Ti3Ni2Cu2Al (Pmm2)

This crystal was modelled from Ti3Co2Cu2Al (Pmm2; itself made from TiCu by substitution) by replacing Co by Ni.

PBEsol: plane-wave DFT (VASP), gave the structure
PET-OMat-S: machine-learned potential, relaxed for itself
r2SCAN: meta-GGA DFT (VASP), at the PBEsol geometry

Computing times, on virtual CPUs of a shared Intel Xeon server
Method | k-points | One run
PBEsol (VASP) | 8×8×6 | 2.7 min on 2 CPUs
r2SCAN (VASP) | 8×8×6 | 5.7 min on 4 CPUs
PET-OMat-S | n/a | under 1 s on 1 CPU
One run is the wall time to compute the 8-atom cell from scratch, at fixed geometry with those k-points, plus any analysis of its bands, orbitals and charges, which differs between methods.

The properties listed below are for a state with no moment on Ni. The density of states is a broadened average over interpolated bands, and can be 20% or more from the value at the Fermi level itself.

The crystal is orthorhombic (Pmm2). Its primitive cell in JSON:
{"lattice_angstrom": [[4.2774, 0.0, 0.0], [0.0, 4.2492, 0.0], [0.0, 0.0, 5.8424]], "species": ["Al", "Ti", "Ti", "Ti", "Ni", "Ni", "Cu", "Cu"], "fractional": [[0.5, 0.0, 0.3493], [0.5, 0.5, 0.6542], [0.0, 0.5, 0.3373], [0.0, 0.0, 0.6558], [0.0, 0.5, 0.8667], [0.0, 0.0, 0.1227], [0.5, 0.5, 0.1101], [0.5, 0.0, 0.904]]}

Property | Method and value
Formation energy (eV/atom) | PBEsol gives −0.279, PET-OMat-S gives −0.287
Volume per atom (Å³) | PBEsol gives 13.27, PET-OMat-S gives 13.68
Bulk modulus (GPa) | PET-OMat-S gives 136
Density of states at E_F (states/eV per atom) | PBEsol gives 0.96, r2SCAN gives 0.86

It has no band gap in PBEsol.

At 0 K, PET-OMat-S finds no imaginary vibration in a supercell of 64 atoms.